Trigonal Cd2Al3 from first principles

Cd2Al3 was modelled from Au2Al3 (P-3m1) by replacing Au by Cd.

Structure relaxed by r2SCAN in our DFT code. Relaxed separately: the hybrid HSE06 (our DFT code), PBEsol (GPAW) and r2SCAN+D3(BJ)+SOC (our DFT code).

Computing times, on virtual CPUs of a shared AMD EPYC server
Method | k-points | One run
r2SCAN (our DFT code) | 11×11×7 | 40 s on 1 CPU
r2SCAN (VASP) | 11×11×7 | not given
PBEsol (GPAW) | 11×11×7 | not given
r2SCAN+D3(BJ)+SOC (our DFT code) | 11×11×7 | 69 s on 1 CPU
rMS-RPBEl (VASP) | 11×11×7 | not given
HSE06 (our DFT code) | 9×9×6 | 36 s on 6 CPUs
One run is the wall time to compute the 5-atom cell from scratch, at fixed geometry with those k-points, plus any analysis of its bands, orbitals and charges, which differs between methods.

A machine-learned potential finds that this structure, once disturbed, distorts and gains at least 125 meV per atom. HSE06 tends to make a metal's bands too wide and its moments too large, so a GGA is often nearer to measurement. The density of states is a broadened average over interpolated bands, and can be 20% or more from the value at the Fermi level itself.

Property | r2SCAN | HSE06 | PBEsol | r2SCAN+D3(BJ)+SOC
Formation energy (eV/atom) | 0.333 | 0.328 | 0.281 | 0.359
Volume per atom (Å³) | 21.29 | 21.78 | 20.84 | 20.80
Density of states at E_F (states/eV per atom) | 0.36 | 0.37 | 0.38 | 0.35
Highest phonon at Γ (cm⁻¹) | n/a | 220 | n/a | n/a

It has no band gap in r2SCAN. It has none in HSE06 either. RPA@r2SCAN in the program VASP has no result, as it didn't converge within the allowed steps.

At 0 K, HSE06 finds no imaginary vibration at the zone centre, though the machine-learned potential PET-OMAD-S finds it unstable against strain. In r2SCAN it is unstable against its elements.

The crystal is trigonal, P-3m1 (No. 164), with a = 4.407 Å, c = 6.330 Å. Its sites are Al 1a (0, 0, 0), 2d (2/3, 1/3, 0.375); Cd 2d (1/3, 2/3, 0.190).